Relaxed structures: TiSiC2

Biaxial strain was applied to TiSiC2 in the (001) plane. Positive strain is tensile. Indices refer to the conventional cell of the ordered crystal (Cm). The atoms and the rest of the lattice relaxed, so that the only stress is the imposed one.

TiSiC2 (Cm), -2.4% biaxial strain in the (001) plane, relaxed in PBE:
{"group": "Cm", "cell": {"a": 35.977, "b": 3.132, "c": 5.714, "beta": 92.65}, "sites": [["C", "2a", 0.0146, 0, 0.3297], ["C", "2a", 0.0148, 0.5, 0.8305], ["C", "2a", 0.0844, 0, 0.6958], ["C", "2a", 0.0859, 0.5, 0.155], ["C", "2a", 0.1575, 0, 0.3823], ["C", "2a", 0.1639, 0.5, 0.877], ["C", "2a", 0.2315, 0, 0.073], ["C", "2a", 0.2332, 0.5, 0.5996], ["C", "2a", 0.3079, 0, 0.7905], ["C", "2a", 0.308, 0.5, 0.2824], ["C", "2a", 0.3729, 0.5, 0.6312], ["C", "2a", 0.3765, 0, 0.1334], ["C", "2a", 0.4463, 0.5, 0.9988], ["C", "2a", 0.4466, 0, 0.4653], ["Si", "2a", 0.0678, 0.5, 0.84], ["Si", "2a", 0.2161, 0.5, 0.9105], ["Si", "2a", 0.3591, 0, 0.8006], ["Si", "2a", 0.3594, 0.5, 0.2947], ["Si", "2a", 0.4294, 0, 0.1473], ["Si", "2a", 0.4988, 0.5, 0.9971], ["Si", "2a", 0.4992, 0, 0.4926], ["Ti", "2a", 0.0713, 0, 0.3449], ["Ti", "2a", 0.1411, 0, 0.7104], ["Ti", "2a", 0.1418, 0.5, 0.1933], ["Ti", "2a", 0.2142, 0, 0.4098], ["Ti", "2a", 0.2884, 0, 0.1068], ["Ti", "2a", 0.29, 0.5, 0.6079], ["Ti", "2a", 0.4294, 0.5, 0.6495]]}

TiSiC2 (Cm), -1.2% biaxial strain in the (001) plane, relaxed in PBE:
{"group": "Cm", "cell": {"a": 36.42, "b": 3.171, "c": 5.659, "beta": 92.62}, "sites": [["C", "2a", 0.0532, 0.5, 0.5346], ["C", "2a", 0.0535, 0, 0.0034], ["C", "2a", 0.1233, 0.5, 0.8704], ["C", "2a", 0.127, 0, 0.3723], ["C", "2a", 0.1916, 0, 0.7241], ["C", "2a", 0.1918, 0.5, 0.2154], ["C", "2a", 0.2666, 0, 0.4015], ["C", "2a", 0.2684, 0.5, 0.9272], ["C", "2a", 0.3361, 0, 0.1188], ["C", "2a", 0.3422, 0.5, 0.6134], ["C", "2a", 0.4139, 0, 0.8389], ["C", "2a", 0.4156, 0.5, 0.2994], ["C", "2a", 0.4851, 0, 0.1676], ["C", "2a", 0.4855, 0.5, 0.6687], ["Si", "2a", 0.0009, 0.5, 0.5067], ["Si", "2a", 0.0014, 0, 0.0024], ["Si", "2a", 0.0706, 0.5, 0.8555], ["Si", "2a", 0.1406, 0, 0.7102], ["Si", "2a", 0.1409, 0.5, 0.2046], ["Si", "2a", 0.2841, 0, 0.0884], ["Si", "2a", 0.4325, 0, 0.1564], ["Ti", "2a", 0.0709, 0, 0.354], ["Ti", "2a", 0.2101, 0, 0.3955], ["Ti", "2a", 0.2117, 0.5, 0.8965], ["Ti", "2a", 0.2859, 0.5, 0.5885], ["Ti", "2a", 0.3584, 0, 0.7994], ["Ti", "2a", 0.3591, 0.5, 0.2835], ["Ti", "2a", 0.4291, 0.5, 0.6524]]}

TiSiC2 (Cm), +1.2% biaxial strain in the (001) plane, relaxed in PBE:
{"group": "Cm", "cell": {"a": 37.305, "b": 3.248, "c": 5.558, "beta": 92.66}, "sites": [["C", "2a", 0.0142, 0, 0.3348], ["C", "2a", 0.0149, 0.5, 0.8362], ["C", "2a", 0.0843, 0, 0.7096], ["C", "2a", 0.0865, 0.5, 0.1731], ["C", "2a", 0.1584, 0, 0.3952], ["C", "2a", 0.1639, 0.5, 0.8899], ["C", "2a", 0.2318, 0, 0.0732], ["C", "2a", 0.2339, 0.5, 0.5971], ["C", "2a", 0.3087, 0, 0.7723], ["C", "2a", 0.309, 0.5, 0.2628], ["C", "2a", 0.3731, 0.5, 0.6207], ["C", "2a", 0.3771, 0, 0.122], ["C", "2a", 0.4467, 0.5, 0.992], ["C", "2a", 0.4473, 0, 0.4653], ["Si", "2a", 0.0671, 0.5, 0.8507], ["Si", "2a", 0.2155, 0.5, 0.9141], ["Si", "2a", 0.359, 0, 0.7851], ["Si", "2a", 0.3595, 0.5, 0.2802], ["Si", "2a", 0.4293, 0, 0.1389], ["Si", "2a", 0.4984, 0.5, 0.9986], ["Si", "2a", 0.4988, 0, 0.4945], ["Ti", "2a", 0.0701, 0, 0.3524], ["Ti", "2a", 0.1406, 0, 0.7284], ["Ti", "2a", 0.1413, 0.5, 0.2151], ["Ti", "2a", 0.214, 0, 0.4155], ["Ti", "2a", 0.2882, 0, 0.0964], ["Ti", "2a", 0.2896, 0.5, 0.5974], ["Ti", "2a", 0.4287, 0.5, 0.6385]]}

TiSiC2 (Cm), +2.4% biaxial strain in the (001) plane, relaxed in PBE:
{"group": "Cm", "cell": {"a": 37.747, "b": 3.286, "c": 5.51, "beta": 92.74}, "sites": [["C", "2a", 0.0525, 0.5, 0.5348], ["C", "2a", 0.0532, 0, 0.0104], ["C", "2a", 0.1227, 0.5, 0.8817], ["C", "2a", 0.1269, 0, 0.3826], ["C", "2a", 0.1908, 0, 0.7438], ["C", "2a", 0.1911, 0.5, 0.2339], ["C", "2a", 0.2659, 0, 0.4031], ["C", "2a", 0.2681, 0.5, 0.9264], ["C", "2a", 0.336, 0, 0.1058], ["C", "2a", 0.3414, 0.5, 0.6006], ["C", "2a", 0.4133, 0, 0.8209], ["C", "2a", 0.4158, 0.5, 0.286], ["C", "2a", 0.4851, 0, 0.1619], ["C", "2a", 0.4859, 0.5, 0.6633], ["Si", "2a", 0.0013, 0.5, 0.5049], ["Si", "2a", 0.0017, 0, 0.0008], ["Si", "2a", 0.0707, 0.5, 0.8638], ["Si", "2a", 0.1405, 0, 0.7244], ["Si", "2a", 0.141, 0.5, 0.2199], ["Si", "2a", 0.2848, 0, 0.0844], ["Si", "2a", 0.4331, 0, 0.1458], ["Ti", "2a", 0.0714, 0, 0.3653], ["Ti", "2a", 0.2104, 0, 0.4063], ["Ti", "2a", 0.2118, 0.5, 0.9074], ["Ti", "2a", 0.286, 0.5, 0.5823], ["Ti", "2a", 0.3588, 0, 0.778], ["Ti", "2a", 0.3595, 0.5, 0.2661], ["Ti", "2a", 0.4302, 0.5, 0.6453]]}

TiSiC2 (Cm), +2.4% biaxial strain in the (001) plane, other dimensions held, relaxed in PBE:
{"group": "Cm", "cell": {"a": 37.747, "b": 3.286, "c": 5.608, "beta": 92.68}, "sites": [["C", "2a", 0.0527, 0.5, 0.5338], ["C", "2a", 0.0533, 0, 0.008], ["C", "2a", 0.1229, 0.5, 0.8778], ["C", "2a", 0.1268, 0, 0.3791], ["C", "2a", 0.1911, 0, 0.7373], ["C", "2a", 0.1913, 0.5, 0.2285], ["C", "2a", 0.2662, 0, 0.4051], ["C", "2a", 0.2681, 0.5, 0.9286], ["C", "2a", 0.3361, 0, 0.1104], ["C", "2a", 0.3416, 0.5, 0.6064], ["C", "2a", 0.4136, 0, 0.8246], ["C", "2a", 0.4155, 0.5, 0.2891], ["C", "2a", 0.485, 0, 0.1629], ["C", "2a", 0.4858, 0.5, 0.6641], ["Si", "2a", 0.0012, 0.5, 0.5048], ["Si", "2a", 0.0016, 0, 0.0003], ["Si", "2a", 0.0707, 0.5, 0.8603], ["Si", "2a", 0.1406, 0, 0.7193], ["Si", "2a", 0.1411, 0.5, 0.2152], ["Si", "2a", 0.2846, 0, 0.0878], ["Si", "2a", 0.4328, 0, 0.1475], ["Ti", "2a", 0.0713, 0, 0.3614], ["Ti", "2a", 0.2104, 0, 0.4028], ["Ti", "2a", 0.2116, 0.5, 0.9041], ["Ti", "2a", 0.286, 0.5, 0.5865], ["Ti", "2a", 0.3587, 0, 0.7852], ["Ti", "2a", 0.3592, 0.5, 0.2728], ["Ti", "2a", 0.43, 0.5, 0.6463]]}
